Crystal record: TiNbMn4 (P63mc)

TiNbMn4 was modelled from TiNbFe4 (P63mc; itself made from NbFe2 by substitution) by replacing Fe by Mn.

Method
VASP relaxed the cell in LDA, with PBE PAW potentials (Ti_sv, Mn_pv, Nb_sv), a 500 eV cutoff, Gaussian smearing of 0.1 eV. A copy was also relaxed with the machine-learned potential PET-OMat-S.

Computing times, on virtual CPUs of a shared server
Method | k-points | One run
LDA (VASP) | 8×8×4 | not given
rSCAN (GPAW) | 8×8×4 | 27 min on 8 CPUs
PET-OMat-S | n/a | under 1 s on 1 CPU
One run is the wall time to compute the 12-atom cell from scratch, at fixed geometry with those k-points, plus any analysis of its bands, orbitals and charges, which differs between methods.

The density of states is a broadened average over interpolated bands, and can be 20% or more from the value at the Fermi level itself. The properties listed below are for a state with no moment on Mn. The formation energy's elemental references include antiferromagnetic fcc Mn.

Structure
Hexagonal, P63mc (No. 186), with a = 4.672 Å, c = 7.702 Å
Ti 2b (1/3, 2/3, 0.061)
Mn 2a (0, 0, 0.002), 6c (0.3430, 0.1715, 0.250)
Nb 2b (1/3, 2/3, 0.437)

Stability
At 0 K, PET-OMat-S finds no imaginary vibration in a supercell of 48 atoms.

Properties
Method | Formation energy (eV/atom) | Volume per atom (Å³) | Bulk modulus (GPa) | Density of states within 0.4 eV of E_F (states/eV per atom)
LDA | −0.268 | 12.13 | n/a | 1.38
PET-OMat-S | −0.256 | 12.91 | 185 | n/a

It has no band gap in LDA, and the states at the Fermi level are mainly Mn d.